Relaxed structures: ZrSnS4

In ZrSnS4, every S atom was replaced by Se or Te. Each began in the structure of ZrSnS4, and the atoms and the lattice relaxed within its symmetry.

ZrSnS4 (P-3m1), relaxed in r2SCAN+rVV10 (our DFT code):
{"group": "P-3m1", "cell": {"a": 3.668, "c": 11.797}, "sites": [["S", "2d", "1/3", "2/3", 0.3761], ["S", "2d", "1/3", "2/3", 0.8775], ["Sn", "1b", 0, 0, 0.5], ["Zr", "1a", 0, 0, 0]]}

ZrSnS4 (P-3m1), relaxed in LDA (SIESTA):
{"group": "P-3m1", "cell": {"a": 3.622, "c": 11.16}, "sites": [["S", "2d", "1/3", "2/3", 0.3659], ["S", "2d", "1/3", "2/3", 0.8706], ["Sn", "1b", 0, 0, 0.5], ["Zr", "1a", 0, 0, 0]]}

ZrSnSe4 (P-3m1), relaxed in r2SCAN+D3(BJ) (our DFT code):
{"group": "P-3m1", "cell": {"a": 3.806, "c": 12.393}, "sites": [["Se", "2d", "1/3", "2/3", 0.3726], ["Se", "2d", "1/3", "2/3", 0.8743], ["Sn", "1b", 0, 0, 0.5], ["Zr", "1a", 0, 0, 0]]}

ZrSnSe4 (P-3m1), relaxed in rVV10 (our DFT code):
{"group": "P-3m1", "cell": {"a": 3.871, "c": 12.316}, "sites": [["Se", "2d", "1/3", "2/3", 0.3679], ["Se", "2d", "1/3", "2/3", 0.872], ["Sn", "1b", 0, 0, 0.5], ["Zr", "1a", 0, 0, 0]]}

ZrSnSe4 (P-3m1), relaxed in r2SCAN+rVV10 (our DFT code):
{"group": "P-3m1", "cell": {"a": 3.808, "c": 12.41}, "sites": [["Se", "2d", "1/3", "2/3", 0.3726], ["Se", "2d", "1/3", "2/3", 0.8743], ["Sn", "1b", 0, 0, 0.5], ["Zr", "1a", 0, 0, 0]]}

ZrSnSe4 (P-3m1), relaxed in LDA (SIESTA):
{"group": "P-3m1", "cell": {"a": 3.766, "c": 11.747}, "sites": [["Se", "2d", "1/3", "2/3", 0.3629], ["Se", "2d", "1/3", "2/3", 0.8673], ["Sn", "1b", 0, 0, 0.5], ["Zr", "1a", 0, 0, 0]]}

ZrSnTe4 (P-3m1), relaxed in r2SCAN+D3(BJ) (our DFT code):
{"group": "P-3m1", "cell": {"a": 4.05, "c": 13.47}, "sites": [["Sn", "1b", 0, 0, 0.5], ["Te", "2d", "1/3", "2/3", 0.3689], ["Te", "2d", "1/3", "2/3", 0.8706], ["Zr", "1a", 0, 0, 0]]}

ZrSnTe4 (P-3m1), relaxed in rVV10 (our DFT code):
{"group": "P-3m1", "cell": {"a": 4.111, "c": 13.393}, "sites": [["Sn", "1b", 0, 0, 0.5], ["Te", "2d", "1/3", "2/3", 0.3634], ["Te", "2d", "1/3", "2/3", 0.8684], ["Zr", "1a", 0, 0, 0]]}

ZrSnTe4 (P-3m1), relaxed in r2SCAN+rVV10 (our DFT code):
{"group": "P-3m1", "cell": {"a": 4.052, "c": 13.488}, "sites": [["Sn", "1b", 0, 0, 0.5], ["Te", "2d", "1/3", "2/3", 0.3689], ["Te", "2d", "1/3", "2/3", 0.8706], ["Zr", "1a", 0, 0, 0]]}

ZrSnTe4 (P-3m1), relaxed in LDA (SIESTA):
{"group": "P-3m1", "cell": {"a": 3.973, "c": 12.777}, "sites": [["Sn", "1b", 0, 0, 0.5], ["Te", "2d", "1/3", "2/3", 0.3584], ["Te", "2d", "1/3", "2/3", 0.8631], ["Zr", "1a", 0, 0, 0]]}

ZrSnSe4 (P-3m1), held on the lattice of ZrSnS4, relaxed in r2SCAN+D3(BJ) (our DFT code):
{"group": "P-3m1", "cell": {"a": 3.666, "c": 11.769}, "sites": [["Se", "2d", "1/3", "2/3", 0.3639], ["Se", "2d", "1/3", "2/3", 0.8642], ["Sn", "1b", 0, 0, 0.5], ["Zr", "1a", 0, 0, 0]]}

ZrSnSe4 (P-3m1), held on the lattice of ZrSnS4, relaxed in rVV10 (our DFT code):
{"group": "P-3m1", "cell": {"a": 3.722, "c": 11.685}, "sites": [["Se", "2d", "1/3", "2/3", 0.3596], ["Se", "2d", "1/3", "2/3", 0.8617], ["Sn", "1b", 0, 0, 0.5], ["Zr", "1a", 0, 0, 0]]}

ZrSnSe4 (P-3m1), held on the lattice of ZrSnS4, relaxed in r2SCAN+rVV10 (our DFT code):
{"group": "P-3m1", "cell": {"a": 3.668, "c": 11.797}, "sites": [["Se", "2d", "1/3", "2/3", 0.364], ["Se", "2d", "1/3", "2/3", 0.8643], ["Sn", "1b", 0, 0, 0.5], ["Zr", "1a", 0, 0, 0]]}

ZrSnSe4 (P-3m1), held on the lattice of ZrSnS4, relaxed in LDA (SIESTA):
{"group": "P-3m1", "cell": {"a": 3.623, "c": 11.156}, "sites": [["Se", "2d", "1/3", "2/3", 0.3546], ["Se", "2d", "1/3", "2/3", 0.8571], ["Sn", "1b", 0, 0, 0.5], ["Zr", "1a", 0, 0, 0]]}
